Relaxed structures: Si3N4

One point defect at a time was put into Si3N4: Si vacancy; H interstitial; O interstitial. The perfect cell has 28 atoms. Its lattice was held, and the atoms relaxed.

A neutral H interstitial in Si3N4 (P63/m), 28-atom cell, spin-polarized, relaxed in PBEsol (VASP):
29
Lattice="0 0 5.8223 7.627 0 0 -3.8135 6.6052 0" pbc="T T T"
H -0.402 1.066 0.728
Si 5.026 1.113 0.728
Si 2.154 1.548 0.728
N -0.981 1.974 0.728
N 3.751 2.242 0.728
Si 3.968 3.964 0.728
N 2.365 4.639 0.728
N -1.444 6.427 0.728
N 5.106 0.192 2.184
N 1.317 1.994 2.178
N -0.088 4.404 2.171
N 4.774 4.443 2.185
Si 1.516 5.071 2.184
Si -1.451 5.473 2.183
Si -0.251 2.704 2.269
Si 5.078 1.144 3.639
Si 2.14 1.558 3.639
N -1.127 2.145 3.639
N 3.735 2.226 3.639
Si 3.957 3.946 3.639
N 2.361 4.641 3.639
N -1.475 6.427 3.639
Si -0.251 2.704 5.008
N 5.106 0.192 5.094
N 1.317 1.994 5.1
N -0.088 4.404 5.107
N 4.774 4.443 5.093
Si 1.516 5.071 5.094
Si -1.451 5.473 5.095
